Relaxed structures: Cs3PtO4

Films of Cs3PtO4 with (100) faces were cut to different thicknesses. Each has the bulk's composition, and bare surfaces. Indices refer to the conventional cell of the ordered crystal (I4/mmm). The in-plane lattice was held at the bulk's, and all atoms relaxed.

Cs3PtO4 (I4/mmm), relaxed in PBEsol:
{"group": "I4/mmm", "cell": {"a": 6.736, "c": 7.682}, "sites": [["Cs", "2a", 0, 0, 0], ["Cs", "4d", 0, 0.5, 0.25], ["O", "8h", 0.1976, 0.1976, 0.5], ["Pt", "2b", 0, 0, 0.5]]}

The (100) surface of Cs3PtO4 (I4/mmm), 6.7 Å film, relaxed in r2SCAN:
16
Lattice="6.8134 0 0 0 7.7988 0 0 0 19.0294" pbc="T T F"
O 2.059 0 6.916
O 4.755 0 6.916
Cs 3.407 3.899 7.527
Cs 0 1.785 7.88
Cs 0 6.014 7.88
Pt 3.407 0 8.18
O 1.343 3.899 9.47
O 5.47 3.899 9.47
O 2.063 0 9.559
O 4.75 0 9.559
Pt 0 3.899 10.85
Cs 3.407 2.115 11.149
Cs 3.407 5.684 11.149
Cs 0 0 11.502
O 1.348 3.899 12.113
O 5.466 3.899 12.113

The (100) surface of Cs3PtO4 (I4/mmm), 6.7 Å film, relaxed in PBEsol:
16
Lattice="6.7359 0 0 0 7.6816 0 0 0 19.0294" pbc="T T F"
O 2.02 0 6.941
O 4.716 0 6.941
Cs 3.368 3.841 7.54
Cs 0 1.754 7.897
Cs 0 5.928 7.897
Pt 3.368 0 8.209
O 1.343 3.841 9.446
O 5.393 3.841 9.446
O 2.025 0 9.583
O 4.711 0 9.583
Pt 0 3.841 10.821
Cs 3.368 2.087 11.132
Cs 3.368 5.595 11.132
Cs 0 0 11.49
O 1.348 3.841 12.088
O 5.388 3.841 12.088

The (100) surface of Cs3PtO4 (I4/mmm), 10.1 Å film, relaxed in r2SCAN:
24
Lattice="6.8134 0 0 0 7.7988 0 0 0 22.3974" pbc="T T F"
O 2.026 0 6.624
O 4.787 0 6.624
Pt 3.407 0 7.84
Cs 0 1.814 7.867
Cs 3.407 3.899 7.892
Cs 0 5.985 7.867
O 2.089 0 9.223
O 4.724 0 9.223
O 1.336 3.899 9.836
O 5.477 3.899 9.836
Cs 0 0 11.199
Cs 3.407 1.938 11.199
Pt 0 3.899 11.199
Cs 3.407 5.861 11.199
O 1.336 3.899 12.561
O 5.477 3.899 12.561
O 2.089 0 13.175
O 4.724 0 13.175
Cs 0 1.814 14.53
Cs 3.407 3.899 14.506
Cs 0 5.985 14.53
Pt 3.407 0 14.558
O 2.026 0 15.773
O 4.787 0 15.773

The (100) surface of Cs3PtO4 (I4/mmm), 10.1 Å film, relaxed in PBEsol:
24
Lattice="6.7359 0 0 0 7.6816 0 0 0 22.3974" pbc="T T F"
O 1.99 0 6.664
O 4.746 0 6.664
Pt 3.368 0 7.886
Cs 0 1.779 7.906
Cs 3.368 3.841 7.933
Cs 0 5.903 7.906
O 2.049 0 9.261
O 4.686 0 9.261
O 1.335 3.841 9.837
O 5.401 3.841 9.837
Cs 0 0 11.199
Cs 3.368 1.909 11.199
Pt 0 3.841 11.199
Cs 3.368 5.772 11.199
O 1.335 3.841 12.56
O 5.401 3.841 12.56
O 2.049 0 13.136
O 4.686 0 13.136
Pt 3.368 0 14.512
Cs 0 1.779 14.491
Cs 3.368 3.841 14.464
Cs 0 5.903 14.491
O 1.99 0 15.734
O 4.746 0 15.734

The (100) surface of Cs3PtO4 (I4/mmm), 13.5 Å film, relaxed in r2SCAN:
32
Lattice="6.8134 0 0 0 7.7988 0 0 0 25.7653" pbc="T T F"
O 2.042 0 6.691
O 4.771 0 6.691
Cs 3.407 3.899 7.722
Pt 3.407 0 7.928
Cs 0 1.799 7.858
Cs 0 6 7.858
O 2.083 0 9.302
O 4.731 0 9.302
O 1.338 3.899 9.642
O 5.475 3.899 9.642
Pt 0 3.899 11.002
Cs 3.407 1.94 11.208
Cs 3.407 5.859 11.208
Cs 0 0 11.331
O 1.334 3.899 12.33
O 5.479 3.899 12.33
O 2.073 0 13.435
O 4.741 0 13.435
Cs 3.407 3.899 14.434
Cs 0 1.96 14.557
Cs 0 5.839 14.557
Pt 3.407 0 14.763
O 2.068 0 16.123
O 4.745 0 16.123
O 1.324 3.899 16.464
O 5.489 3.899 16.464
Pt 0 3.899 17.837
Cs 3.407 2.101 17.907
Cs 3.407 5.698 17.907
Cs 0 0 18.044
O 1.365 3.899 19.074
O 5.449 3.899 19.074

The (100) surface of Cs3PtO4 (I4/mmm), 13.5 Å film, relaxed in PBEsol:
32
Lattice="6.7359 0 0 0 7.6816 0 0 0 25.7653" pbc="T T F"
O 2.004 0 6.754
O 4.731 0 6.754
Cs 3.368 3.841 7.771
Cs 0 1.765 7.919
Cs 0 5.917 7.919
Pt 3.368 0 7.996
O 2.043 0 9.363
O 4.693 0 9.363
O 1.337 3.841 9.655
O 5.399 3.841 9.655
Pt 0 3.841 11.013
Cs 3.368 1.911 11.229
Cs 3.368 5.771 11.229
Cs 0 0 11.361
O 1.333 3.841 12.342
O 5.403 3.841 12.342
O 2.035 0 13.423
O 4.701 0 13.423
Cs 3.368 3.841 14.405
Cs 0 1.93 14.537
Cs 0 5.752 14.537
Pt 3.368 0 14.752
O 2.031 0 16.11
O 4.705 0 16.11
O 1.325 3.841 16.402
O 5.411 3.841 16.402
Cs 3.368 2.076 17.846
Pt 0 3.841 17.77
Cs 3.368 5.605 17.846
Cs 0 0 17.995
O 1.364 3.841 19.012
O 5.372 3.841 19.012

The (100) surface of Cs3PtO4 (I4/mmm), 16.8 Å film, relaxed in r2SCAN:
40
Lattice="6.8134 0 0 0 7.7988 0 0 0 29.1333" pbc="T T F"
O 2.036 0 6.634
O 4.777 0 6.634
Cs 0 1.804 7.843
Cs 3.407 3.899 7.771
Cs 0 5.995 7.843
Pt 3.407 0 7.862
O 2.088 0 9.237
O 4.726 0 9.237
O 1.334 3.899 9.695
O 5.479 3.899 9.695
Pt 0 3.899 11.059
Cs 3.407 1.951 11.193
Cs 3.407 5.848 11.193
Cs 0 0 11.253
O 1.334 3.899 12.394
O 5.479 3.899 12.394
O 2.071 0 13.241
O 4.743 0 13.241
Pt 3.407 0 14.567
Cs 0 1.971 14.567
Cs 3.407 3.899 14.567
Cs 0 5.828 14.567
O 2.071 0 15.893
O 4.743 0 15.893
O 1.334 3.899 16.739
O 5.479 3.899 16.739
Cs 0 0 17.881
Cs 3.407 1.951 17.94
Cs 3.407 5.848 17.94
Pt 0 3.899 18.074
O 1.334 3.899 19.438
O 5.479 3.899 19.438
O 2.088 0 19.896
O 4.726 0 19.896
Pt 3.407 0 21.271
Cs 0 1.804 21.291
Cs 0 5.995 21.291
Cs 3.407 3.899 21.362
O 2.036 0 22.5
O 4.777 0 22.5

The (100) surface of Cs3PtO4 (I4/mmm), 16.8 Å film, relaxed in PBEsol:
40
Lattice="6.7359 0 0 0 7.6816 0 0 0 29.1333" pbc="T T F"
O 1.999 0 6.712
O 4.737 0 6.712
Cs 3.368 3.841 7.846
Pt 3.368 0 7.946
Cs 0 1.77 7.923
Cs 0 5.912 7.923
O 2.048 0 9.315
O 4.688 0 9.315
O 1.333 3.841 9.733
O 5.403 3.841 9.733
Pt 0 3.841 11.095
Cs 3.368 1.921 11.233
Cs 3.368 5.76 11.233
Cs 0 0 11.294
O 1.333 3.841 12.43
O 5.403 3.841 12.43
O 2.033 0 13.242
O 4.703 0 13.242
Pt 3.368 0 14.567
Cs 0 1.941 14.567
Cs 3.368 3.841 14.567
Cs 0 5.741 14.567
O 2.033 0 15.892
O 4.703 0 15.892
O 1.333 3.841 16.703
O 5.403 3.841 16.703
Cs 0 0 17.84
Cs 3.368 1.921 17.9
Cs 3.368 5.76 17.9
Pt 0 3.841 18.038
O 1.333 3.841 19.4
O 5.403 3.841 19.4
O 2.048 0 19.819
O 4.688 0 19.819
Pt 3.368 0 21.187
Cs 0 1.77 21.21
Cs 0 5.912 21.21
Cs 3.368 3.841 21.287
O 1.999 0 22.421
O 4.737 0 22.421
